Computed properties of ZrMo3Ga2C2 (P3m1)

ZrMo3Ga2C2 was derived from TiMo3Ga2C2 (P3m1) by replacing Ti by Zr.

We optimised the atoms and lattice with plane-wave r2SCAN, keeping the symmetry. For comparison we relaxed it with PBEsol.

Computing times, on virtual CPUs of a shared AMD EPYC server
Method | k-points | One run
r2SCAN | 14×14×3 | 63 s on 1 CPU
PBEsol | 14×14×3 | 32 s on 1 CPU
r2SCAN+SOC | 14×14×3 | 2.1 min on 1 CPU
HSE06 | 11×11×3 | 96 s on 6 CPUs
One run is the wall time to compute the 8-atom cell from scratch, at fixed geometry with those k-points, plus any analysis of its bands, orbitals and charges, which differs between methods.

The formation energy's elemental references include diamond-cubic C. The resistivity is only the part that phonons cause in a perfect, ordered crystal, by the Boltzmann equation with harmonic phonons and no thermal expansion. In tests, half of 74 compounds measured 1.1 to 2 times r2SCAN's value, or 1.2 to 2.1 times PBEsol's, in part from their defects. A quarter measured more, carbides often several times as much, and a few about a third less than was computed. With a mean free path under about 3 nm a real metal's resistivity begins to saturate. That is left out, and may be why PBEsol puts titanium's and vanadium's about 25% high. Vanadium's is 60% high in r2SCAN, which makes its coupling too strong. The mean over directions is the inverse of the mean conductivity, and is near a polycrystal's value.

data_ZrMo3Ga2C2
_symmetry_space_group_name_H-M 'P3m1'
_symmetry_Int_Tables_number 156
_cell_length_a 3.136
_cell_length_b 3.136
_cell_length_c 13.174
_cell_angle_alpha 90
_cell_angle_beta 90
_cell_angle_gamma 120
loop_
_atom_site_label
_atom_site_fract_x
_atom_site_fract_y
_atom_site_fract_z
C1 0.6667 0.3333 0.4178
C2 0.6667 0.3333 0.8984
Zr1 0 0 0.0008
Ga1 0 0 0.6585
Ga2 0.3333 0.6667 0.1758
Mo1 0 0 0.3336
Mo2 0.3333 0.6667 0.5039
Mo3 0.3333 0.6667 0.8144

At 0 K, r2SCAN finds no imaginary vibration in a supercell of 400 atoms.

Property | r2SCAN | PBEsol
Formation energy (eV/atom) | −0.338 | −0.357
Volume per atom (Å³) | 14.03 | 13.77
Resistivity from phonons at 300 K (mean over directions), in μΩ cm | 52.8 | 39.6
Bulk modulus (GPa) | n/a | 191

It has no band gap in r2SCAN, and the states at the Fermi level are mainly Mo d. It has none in HSE06 either.